Relaxed structures: NbW

A uniaxial stress strained NbW along [001]. Positive strain is tensile. The atoms and the rest of the lattice relaxed, so that the only stress is the imposed one.

NbW (Fd-3m), relaxed in LDA (VASP):
{"group": "Fd-3m", "origin": 2, "cell": {"a": 6.381}, "sites": [["Nb", "8b", 0.125, 0.125, 0.625], ["W", "8a", 0.125, 0.125, 0.125]]}

NbW (Fd-3m), relaxed in rSCAN (VASP):
{"group": "Fd-3m", "origin": 2, "cell": {"a": 6.444}, "sites": [["Nb", "8a", 0.125, 0.125, 0.125], ["W", "8b", 0.125, 0.125, 0.625]]}

NbW (Fd-3m), -1% uniaxial strain along [001], relaxed in r2SCAN (our DFT code):
{"group": "I4_1/amd", "origin": 2, "cell": {"a": 4.573, "c": 6.383}, "sites": [["Nb", "4a", 0, 0.25, 0.875], ["W", "4b", 0, 0.25, 0.375]]}

NbW (Fd-3m), -1% uniaxial strain along [001], relaxed in PBEsol (our DFT code):
{"group": "I4_1/amd", "origin": 2, "cell": {"a": 4.543, "c": 6.341}, "sites": [["Nb", "4a", 0, 0.25, 0.875], ["W", "4b", 0, 0.25, 0.375]]}

NbW (Fd-3m), -1% uniaxial strain along [001], relaxed in rSCAN (VASP):
{"group": "I4_1/amd", "origin": 2, "cell": {"a": 4.571, "c": 6.38}, "sites": [["Nb", "4a", 0, 0.25, 0.875], ["W", "4b", 0, 0.25, 0.375]]}

NbW (Fd-3m), -1% uniaxial strain along [001], relaxed in HSE06 (our DFT code):
{"group": "I4_1/amd", "origin": 2, "cell": {"a": 4.558, "c": 6.362}, "sites": [["Nb", "4a", 0, 0.25, 0.875], ["W", "4b", 0, 0.25, 0.375]]}

NbW (Fd-3m), -2% uniaxial strain along [001], relaxed in r2SCAN (our DFT code):
{"group": "I4_1/amd", "origin": 2, "cell": {"a": 4.587, "c": 6.318}, "sites": [["Nb", "4a", 0, 0.25, 0.875], ["W", "4b", 0, 0.25, 0.375]]}

NbW (Fd-3m), -2% uniaxial strain along [001], relaxed in PBEsol (our DFT code):
{"group": "I4_1/amd", "origin": 2, "cell": {"a": 4.556, "c": 6.277}, "sites": [["Nb", "4a", 0, 0.25, 0.875], ["W", "4b", 0, 0.25, 0.375]]}

NbW (Fd-3m), -2% uniaxial strain along [001], relaxed in rSCAN (VASP):
{"group": "I4_1/amd", "origin": 2, "cell": {"a": 4.585, "c": 6.315}, "sites": [["Nb", "4a", 0, 0.25, 0.875], ["W", "4b", 0, 0.25, 0.375]]}

NbW (Fd-3m), -2% uniaxial strain along [001], relaxed in HSE06 (our DFT code):
{"group": "I4_1/amd", "origin": 2, "cell": {"a": 4.571, "c": 6.298}, "sites": [["Nb", "4a", 0, 0.25, 0.875], ["W", "4b", 0, 0.25, 0.375]]}

NbW (Fd-3m), -3% uniaxial strain along [001], relaxed in r2SCAN (our DFT code):
{"group": "I4_1/amd", "origin": 2, "cell": {"a": 4.602, "c": 6.254}, "sites": [["Nb", "4a", 0, 0.25, 0.875], ["W", "4b", 0, 0.25, 0.375]]}

NbW (Fd-3m), -3% uniaxial strain along [001], relaxed in PBEsol (our DFT code):
{"group": "I4_1/amd", "origin": 2, "cell": {"a": 4.571, "c": 6.213}, "sites": [["Nb", "4a", 0, 0.25, 0.875], ["W", "4b", 0, 0.25, 0.375]]}

NbW (Fd-3m), -3% uniaxial strain along [001], relaxed in LDA (VASP):
{"group": "I4_1/amd", "origin": 2, "cell": {"a": 4.553, "c": 6.189}, "sites": [["Nb", "4a", 0, 0.25, 0.875], ["W", "4b", 0, 0.25, 0.375]]}

NbW (Fd-3m), -3% uniaxial strain along [001], relaxed in rSCAN (VASP):
{"group": "I4_1/amd", "origin": 2, "cell": {"a": 4.6, "c": 6.251}, "sites": [["Nb", "4a", 0, 0.25, 0.875], ["W", "4b", 0, 0.25, 0.375]]}

NbW (Fd-3m), -3% uniaxial strain along [001], relaxed in HSE06 (our DFT code):
{"group": "I4_1/amd", "origin": 2, "cell": {"a": 4.587, "c": 6.233}, "sites": [["Nb", "4a", 0, 0.25, 0.875], ["W", "4b", 0, 0.25, 0.375]]}

NbW (Fd-3m), -3% uniaxial strain along [001], other dimensions held, relaxed in r2SCAN (our DFT code):
{"group": "I4_1/amd", "origin": 2, "cell": {"a": 4.559, "c": 6.254}, "sites": [["Nb", "4a", 0, 0.25, 0.875], ["W", "4b", 0, 0.25, 0.375]]}

NbW (Fd-3m), -3% uniaxial strain along [001], other dimensions held, relaxed in PBEsol (our DFT code):
{"group": "I4_1/amd", "origin": 2, "cell": {"a": 4.529, "c": 6.213}, "sites": [["Nb", "4a", 0, 0.25, 0.875], ["W", "4b", 0, 0.25, 0.375]]}

NbW (Fd-3m), -3% uniaxial strain along [001], other dimensions held, relaxed in rSCAN (VASP):
{"group": "I4_1/amd", "origin": 2, "cell": {"a": 4.557, "c": 6.251}, "sites": [["Nb", "4a", 0, 0.25, 0.875], ["W", "4b", 0, 0.25, 0.375]]}

NbW (Fd-3m), -3% uniaxial strain along [001], other dimensions held, relaxed in HSE06 (our DFT code):
{"group": "I4_1/amd", "origin": 2, "cell": {"a": 4.544, "c": 6.233}, "sites": [["Nb", "4a", 0, 0.25, 0.875], ["W", "4b", 0, 0.25, 0.375]]}
